Relaxed structures: Cd4SeTe3

In Cd4SeTe3, one Cd atom in 16 (site 3 of 4) was replaced by Al, Ag or Hg. All runs used one cell of 32 atoms, in which the atoms and the lattice relaxed.

Al substituting for Cd (site 3 of 4) in Cd4SeTe3 (R3m), 1 in 16, relaxed in PBEsol (VASP):
{"group": "R3m", "cell": {"a": 9.054, "c": 44.065}, "sites": [["Al", "3a", 0, 0, 0.9956], ["Cd", "3a", 0, 0, 0.2532], ["Cd", "3a", 0, 0, 0.5029], ["Cd", "3a", 0, 0, 0.7493], ["Cd", "9b", 0.0027, 0.5014, 0.9958], ["Cd", "9b", 0.1671, 0.3341, 0.0815], ["Cd", "9b", 0.1674, 0.3348, 0.8341], ["Cd", "9b", 0.1695, 0.339, 0.5877], ["Se", "3a", 0, 0, 0.3128], ["Se", "9b", 0.1781, 0.3563, 0.6481], ["Te", "3a", 0, 0, 0.0569], ["Te", "3a", 0, 0, 0.5672], ["Te", "3a", 0, 0, 0.8126], ["Te", "9b", 0.1668, 0.3337, 0.8977], ["Te", "9b", 0.1675, 0.335, 0.1453], ["Te", "9b", 0.1675, 0.335, 0.3931]]}

Ag substituting for Cd (site 3 of 4) in Cd4SeTe3 (R3m), 1 in 16, relaxed in PBEsol (VASP):
{"group": "R3m", "cell": {"a": 9.0, "c": 44.312}, "sites": [["Ag", "3a", 0, 0, 0.5048], ["Cd", "3a", 0, 0, 0.2452], ["Cd", "3a", 0, 0, 0.7516], ["Cd", "3a", 0, 0, 0.9988], ["Cd", "9b", 0.0061, 0.503, 0.5047], ["Cd", "9b", 0.1669, 0.3337, 0.3314], ["Cd", "9b", 0.1674, 0.3348, 0.5783], ["Cd", "9b", 0.1696, 0.3391, 0.0848], ["Se", "3a", 0, 0, 0.1861], ["Se", "9b", 0.0039, 0.502, 0.1862], ["Te", "3a", 0, 0, 0.4426], ["Te", "3a", 0, 0, 0.6881], ["Te", "3a", 0, 0, 0.9358], ["Te", "9b", 0.1669, 0.3338, 0.2684], ["Te", "9b", 0.1671, 0.3343, 0.0214], ["Te", "9b", 0.1674, 0.3347, 0.7738]]}

Hg substituting for Cd (site 3 of 4) in Cd4SeTe3 (R3m), 1 in 16, relaxed in PBEsol (VASP):
{"group": "R3m", "cell": {"a": 9.054, "c": 44.263}, "sites": [["Cd", "3a", 0, 0, 0.2511], ["Cd", "3a", 0, 0, 0.4986], ["Cd", "3a", 0, 0, 0.7465], ["Cd", "9b", 0.0001, 0.5001, 0.004], ["Cd", "9b", 0.0005, 0.5003, 0.7465], ["Cd", "9b", 0.0022, 0.5011, 0.2511], ["Cd", "9b", 0.1667, 0.3334, 0.8321], ["Hg", "3a", 0, 0, 0.0025], ["Se", "3a", 0, 0, 0.6868], ["Se", "9b", 0.1672, 0.3344, 0.0203], ["Te", "3a", 0, 0, 0.1878], ["Te", "3a", 0, 0, 0.4353], ["Te", "3a", 0, 0, 0.9391], ["Te", "9b", 0.0002, 0.5001, 0.4355], ["Te", "9b", 0.0003, 0.5001, 0.1877], ["Te", "9b", 0.0003, 0.5002, 0.9403]]}
